Relaxed structures: Ba2CuSi2O7

One point defect at a time was put into Ba2CuSi2O7: Ba vacancy; Ar interstitial. The perfect cell has 24 atoms. Its lattice was held, and the atoms relaxed.

Ba2CuSi2O7 (C2/c), spin-polarized, relaxed in r2SCAN (VASP):
{"group": "C2/c", "cell": {"a": 8.646, "b": 10.425, "c": 8.472, "beta": 109.36}, "sites": [["Ba", "8f", 0.2296, 0.0435, 0.9689], ["Cu", "4e", 0, 0.2591, 0.25], ["O", "4e", 0, 0.3257, 0.75], ["O", "8f", 0.0513, 0.3438, 0.4654], ["O", "8f", 0.1005, 0.1145, 0.6315], ["O", "8f", 0.2021, 0.1814, 0.2465], ["Si", "8f", 0.116, 0.2679, 0.6426]]}

Ba2CuSi2O7 (C2/c), spin-polarized, relaxed in PBEsol (VASP):
{"group": "C2/c", "cell": {"a": 8.653, "b": 10.365, "c": 8.375, "beta": 108.85}, "sites": [["Ba", "8f", 0.2281, 0.0466, 0.968], ["Cu", "4e", 0, 0.2632, 0.25], ["O", "4e", 0, 0.3252, 0.75], ["O", "8f", 0.0754, 0.3427, 0.4714], ["O", "8f", 0.0961, 0.1075, 0.6308], ["O", "8f", 0.1981, 0.1978, 0.223], ["Si", "8f", 0.1212, 0.2618, 0.6475]]}

A neutral Ba vacancy in Ba2CuSi2O7 (C2/c), 24-atom cell, spin-polarized, relaxed in r2SCAN (VASP):
23
Lattice="4.3228 -5.2127 0.0441 4.3228 5.2127 0.0441 -2.8901 0 7.9633" pbc="T T T"
Ba 6.529 -0.552 0.243
O 3.703 -1.965 0.345
O 4.585 4.226 1.137
Si 4.898 2.685 1.218
O 5.308 -3.129 2.086
Cu 3.596 -2.453 2.11
O 3.633 1.931 2.064
O 1.795 -2.887 2.233
Si 2.307 2.56 2.871
O 2.399 4.144 2.967
Ba 0.655 -0.425 3.689
O 3.562 -1.719 3.833
Ba 5.122 0.499 4.253
O 2.286 1.78 4.318
O 3.289 -4.153 4.833
Si 3.488 -2.639 5.212
O -0.349 -2.112 5.823
Cu 2.232 2.54 6.031
O 2.184 -2.021 6.071
O 0.435 2.999 6.112
Si 0.828 -2.671 6.847
O 5.091 0.961 6.813
O 2.317 1.917 7.781

A neutral Ba vacancy in Ba2CuSi2O7 (C2/c), 24-atom cell, spin-polarized, relaxed in PBEsol (VASP):
23
Lattice="4.3258 -5.1825 0.0729 4.3258 5.1825 0.0729 -2.8383 0 7.879" pbc="T T T"
Ba 6.541 -0.581 0.281
O 3.641 -1.923 0.351
O 4.585 4.226 1.149
Si 4.939 2.686 1.26
O 5.366 -3.045 1.992
Cu 3.636 -2.413 2.111
O 3.68 1.908 2.115
O 1.826 -2.807 2.288
Si 2.318 2.568 2.856
O 2.443 4.16 2.967
Ba 0.653 -0.424 3.659
O 3.7 -1.713 3.838
Ba 5.159 0.519 4.242
O 2.198 1.764 4.291
O 3.294 -4.159 4.812
Si 3.536 -2.645 5.208
O 4.004 3.028 5.778
O 2.211 -1.986 6.02
Cu 2.253 2.486 6.007
O 0.45 2.913 6.159
Si 0.848 -2.668 6.781
O 5.15 0.921 6.79
O 2.433 1.885 7.754

A neutral Ar interstitial in Ba2CuSi2O7 (C2/c), 24-atom cell, spin-polarized, relaxed in r2SCAN (VASP):
25
Lattice="4.3228 -5.2127 0.0441 4.3228 5.2127 0.0441 -2.8901 0 7.9633" pbc="T T T"
O 4.42 -2.144 0.08
Ba 6.506 -0.484 0.393
O 0.513 -1.014 1.094
Si 4.977 2.605 1.296
O 6.415 1.965 1.681
Ar 3.419 -0.203 1.764
Cu 3.917 -2.766 1.884
O 1.429 1.871 2.043
O 4.042 2.26 2.662
O 6.688 -1.041 3.078
Si 2.448 2.577 3.1
O 3.661 -1.955 3.639
Ba 0.582 -0.323 3.71
Ba 5.023 0.345 4.347
O 2.269 1.82 4.523
O 3.193 -4.187 5.034
Si 3.273 -2.586 5.049
O 1.713 -2.072 5.454
O 4.3 -2.025 6.184
Cu 1.876 2.556 6.255
O -0.703 -1.756 6.462
Si 0.682 -2.536 6.726
O 4.882 1.07 6.757
Ba -1.155 0.695 7.556
O 1.489 1.794 7.98

A neutral Ar interstitial in Ba2CuSi2O7 (C2/c), 24-atom cell, spin-polarized, relaxed in PBEsol (VASP):
25
Lattice="4.3258 -5.1825 0.0729 4.3258 5.1825 0.0729 -2.8383 0 7.879" pbc="T T T"
O 4.188 -1.74 0.092
Ba 6.499 -0.443 0.457
O 4.816 4.143 1.093
Si 4.993 2.554 1.33
O 2.112 -3.197 1.77
Cu 3.942 -2.684 1.832
O 1.468 2.012 1.799
Ar 3.16 -0.191 2.1
O 4.021 2.253 2.689
Si 2.388 2.586 3.037
O 6.686 -0.984 3.114
O 3.973 -2.043 3.679
Ba 0.482 -0.36 3.668
Ba 5.062 0.388 4.401
O 2.133 1.735 4.408
O 3.185 -4.21 5.047
Si 3.376 -2.609 5.054
O 1.826 -2.001 5.37
Cu 1.908 2.466 6.181
O 3.666 3.313 6.214
O 4.348 -2.106 6.282
Si 0.773 -2.467 6.644
O 5.138 1.104 6.864
Ba -0.915 0.522 7.464
O 1.668 1.639 7.94
